Relaxed structures: Fe7Co

In Fe7Co, a fraction x of the Co atoms was replaced by Pd. Every composition used one cell of 16 atoms with 2 of these sites, and the atoms and the lattice relaxed.

Fe7Pd (Im-3m), spin-polarized, relaxed in PBE (VASP):
{"group": "Im-3m", "cell": {"a": 5.822}, "sites": [["Fe", "6b", 0, 0, 0.5], ["Fe", "8c", 0.25, 0.25, 0.25], ["Pd", "2a", 0, 0, 0]]}
